Relaxed structures: Si2C3

Hydrostatic pressure was applied to Si2C3. The atoms and the lattice relaxed at each pressure.

Si2C3 (I-4m2), relaxed in r2SCAN (VASP):
{"group": "I-4m2", "cell": {"a": 2.972, "c": 21.312}, "sites": [["C", "2a", 0, 0, 0], ["C", "2c", 0, 0.5, 0.25], ["C", "4f", 0, 0.5, 0.0414], ["C", "4f", 0, 0.5, 0.6456], ["Si", "4e", 0, 0, 0.1978], ["Si", "4e", 0, 0, 0.4062]]}

Si2C3 (I-4m2), relaxed in PBEsol (VASP):
{"group": "I-4m2", "cell": {"a": 2.967, "c": 21.36}, "sites": [["C", "2b", 0, 0, 0.5], ["C", "2d", 0, 0.5, 0.75], ["C", "4f", 0, 0.5, 0.1454], ["C", "4f", 0, 0.5, 0.5406], ["Si", "4e", 0, 0, 0.0934], ["Si", "4e", 0, 0, 0.3023]]}

Si2C3 (I-4m2), relaxed in SCAN (VASP):
{"group": "I-4m2", "cell": {"a": 2.968, "c": 21.297}, "sites": [["C", "2a", 0, 0, 0], ["C", "2c", 0, 0.5, 0.25], ["C", "4f", 0, 0.5, 0.0413], ["C", "4f", 0, 0.5, 0.6456], ["Si", "4e", 0, 0, 0.1978], ["Si", "4e", 0, 0, 0.4064]]}

Si2C3 (I-4m2), at 2.5 GPa, relaxed in r2SCAN (VASP):
{"group": "I-4m2", "cell": {"a": 2.962, "c": 21.25}, "sites": [["C", "2b", 0, 0, 0.5], ["C", "2d", 0, 0.5, 0.75], ["C", "4f", 0, 0.5, 0.1456], ["C", "4f", 0, 0.5, 0.5414], ["Si", "4e", 0, 0, 0.0937], ["Si", "4e", 0, 0, 0.3022]]}

Si2C3 (I-4m2), at 2.5 GPa, relaxed in PBEsol (VASP):
{"group": "I-4m2", "cell": {"a": 2.957, "c": 21.298}, "sites": [["C", "2a", 0, 0, 0], ["C", "2c", 0, 0.5, 0.25], ["C", "4f", 0, 0.5, 0.0405], ["C", "4f", 0, 0.5, 0.6454], ["Si", "4e", 0, 0, 0.1977], ["Si", "4e", 0, 0, 0.4066]]}

Si2C3 (I-4m2), at 2.5 GPa, relaxed in SCAN (VASP):
{"group": "I-4m2", "cell": {"a": 2.958, "c": 21.233}, "sites": [["C", "2a", 0, 0, 0], ["C", "2c", 0, 0.5, 0.25], ["C", "4f", 0, 0.5, 0.0413], ["C", "4f", 0, 0.5, 0.6456], ["Si", "4e", 0, 0, 0.1978], ["Si", "4e", 0, 0, 0.4063]]}

Si2C3 (I-4m2), at 5 GPa, relaxed in r2SCAN (VASP):
{"group": "I-4m2", "cell": {"a": 2.952, "c": 21.191}, "sites": [["C", "2a", 0, 0, 0], ["C", "2c", 0, 0.5, 0.25], ["C", "4f", 0, 0.5, 0.0413], ["C", "4f", 0, 0.5, 0.6456], ["Si", "4e", 0, 0, 0.1978], ["Si", "4e", 0, 0, 0.4063]]}

Si2C3 (I-4m2), at 5 GPa, relaxed in PBEsol (VASP):
{"group": "I-4m2", "cell": {"a": 2.946, "c": 21.238}, "sites": [["C", "2a", 0, 0, 0], ["C", "2c", 0, 0.5, 0.25], ["C", "4f", 0, 0.5, 0.0405], ["C", "4f", 0, 0.5, 0.6454], ["Si", "4e", 0, 0, 0.1977], ["Si", "4e", 0, 0, 0.4066]]}

Si2C3 (I-4m2), at 5 GPa, relaxed in SCAN (VASP):
{"group": "I-4m2", "cell": {"a": 2.947, "c": 21.175}, "sites": [["C", "2a", 0, 0, 0], ["C", "2c", 0, 0.5, 0.25], ["C", "4f", 0, 0.5, 0.0412], ["C", "4f", 0, 0.5, 0.6456], ["Si", "4e", 0, 0, 0.1978], ["Si", "4e", 0, 0, 0.4064]]}

Si2C3 (I-4m2), at 10 GPa, relaxed in r2SCAN (VASP):
{"group": "I-4m2", "cell": {"a": 2.933, "c": 21.079}, "sites": [["C", "2b", 0, 0, 0.5], ["C", "2d", 0, 0.5, 0.75], ["C", "4f", 0, 0.5, 0.1456], ["C", "4f", 0, 0.5, 0.5411], ["Si", "4e", 0, 0, 0.0937], ["Si", "4e", 0, 0, 0.3022]]}

Si2C3 (I-4m2), at 10 GPa, relaxed in PBEsol (VASP):
{"group": "I-4m2", "cell": {"a": 2.927, "c": 21.126}, "sites": [["C", "2b", 0, 0, 0.5], ["C", "2d", 0, 0.5, 0.75], ["C", "4f", 0, 0.5, 0.1454], ["C", "4f", 0, 0.5, 0.5403], ["Si", "4e", 0, 0, 0.0933], ["Si", "4e", 0, 0, 0.3023]]}

Si2C3 (I-4m2), at 10 GPa, relaxed in SCAN (VASP):
{"group": "I-4m2", "cell": {"a": 2.928, "c": 21.063}, "sites": [["C", "2a", 0, 0, 0], ["C", "2c", 0, 0.5, 0.25], ["C", "4f", 0, 0.5, 0.041], ["C", "4f", 0, 0.5, 0.6455], ["Si", "4e", 0, 0, 0.1978], ["Si", "4e", 0, 0, 0.4064]]}
